Relaxed structures: Bi4Sb2STe8

In Bi4Sb2STe8, every Bi atom was replaced by As or In. Each began in the structure of Bi4Sb2STe8, and the atoms and the lattice relaxed within its symmetry.

Bi4Sb2STe8 (C2/m), relaxed in r2SCAN+rVV10:
{"group": "C2/m", "cell": {"a": 20.872, "b": 4.309, "c": 14.338, "beta": 129.28}, "sites": [["Bi", "4i", 0.0248, 0, 0.8759], ["Bi", "4i", 0.1925, 0.5, 0.1972], ["S", "2b", 0, 0.5, 0], ["Sb", "4i", 0.1343, 0.5, 0.4643], ["Te", "4i", 0.0446, 0.5, 0.7436], ["Te", "4i", 0.1203, 0, 0.5955], ["Te", "4i", 0.1683, 0, 0.3384], ["Te", "4i", 0.2142, 0, 0.0694]]}

Bi4Sb2STe8 (C2/m), relaxed in rVV10:
{"group": "C2/m", "cell": {"a": 20.657, "b": 4.405, "c": 14.417, "beta": 128.12}, "sites": [["Bi", "4i", 0.0268, 0, 0.8754], ["Bi", "4i", 0.1936, 0.5, 0.1963], ["S", "2b", 0, 0.5, 0], ["Sb", "4i", 0.1319, 0.5, 0.4659], ["Te", "4i", 0.049, 0.5, 0.7433], ["Te", "4i", 0.1168, 0, 0.5982], ["Te", "4i", 0.1684, 0, 0.3387], ["Te", "4i", 0.2177, 0, 0.0687]]}

As4Sb2STe8 (C2/m), unstable to distortion according to a learned potential, relaxed in rVV10:
{"group": "C2/m", "cell": {"a": 19.964, "b": 4.177, "c": 13.913, "beta": 128.59}, "sites": [["As", "4i", 0.0276, 0, 0.886], ["As", "4i", 0.195, 0.5, 0.1947], ["S", "2b", 0, 0.5, 0], ["Sb", "4i", 0.1365, 0.5, 0.4662], ["Te", "4i", 0.0525, 0.5, 0.7669], ["Te", "4i", 0.1231, 0, 0.6146], ["Te", "4i", 0.1647, 0, 0.3233], ["Te", "4i", 0.2083, 0, 0.0674]]}

In4Sb2STe8 (C2/m), relaxed in rVV10:
{"group": "C2/m", "cell": {"a": 20.354, "b": 4.308, "c": 14.11, "beta": 128.57}, "sites": [["In", "4i", 0.0232, 0, 0.8745], ["In", "4i", 0.1852, 0.5, 0.1903], ["S", "2b", 0, 0.5, 0], ["Sb", "4i", 0.125, 0.5, 0.4664], ["Te", "4i", 0.0502, 0.5, 0.7494], ["Te", "4i", 0.1184, 0, 0.6048], ["Te", "4i", 0.161, 0, 0.3194], ["Te", "4i", 0.2031, 0, 0.0661]]}

In4Sb2STe8 (C2/m), held on the lattice of Bi4Sb2STe8, relaxed in r2SCAN+rVV10:
{"group": "C2/m", "cell": {"a": 20.882, "b": 4.306, "c": 14.344, "beta": 129.31}, "sites": [["In", "4i", 0.0211, 0, 0.8726], ["In", "4i", 0.1766, 0.5, 0.1856], ["S", "2b", 0, 0.5, 0], ["Sb", "4i", 0.1306, 0.5, 0.4643], ["Te", "4i", 0.0398, 0.5, 0.7464], ["Te", "4i", 0.1289, 0, 0.6008], ["Te", "4i", 0.1566, 0, 0.3109], ["Te", "4i", 0.1945, 0, 0.0672]]}

In4Sb2STe8 (C2/m), held on the lattice of Bi4Sb2STe8, relaxed in rVV10:
{"group": "C2/m", "cell": {"a": 20.656, "b": 4.404, "c": 14.416, "beta": 128.11}, "sites": [["In", "4i", 0.0234, 0, 0.8716], ["In", "4i", 0.1788, 0.5, 0.1842], ["S", "2b", 0, 0.5, 0], ["Sb", "4i", 0.1268, 0.5, 0.466], ["Te", "4i", 0.0458, 0.5, 0.7456], ["Te", "4i", 0.1227, 0, 0.6026], ["Te", "4i", 0.1576, 0, 0.313], ["Te", "4i", 0.1995, 0, 0.0657]]}
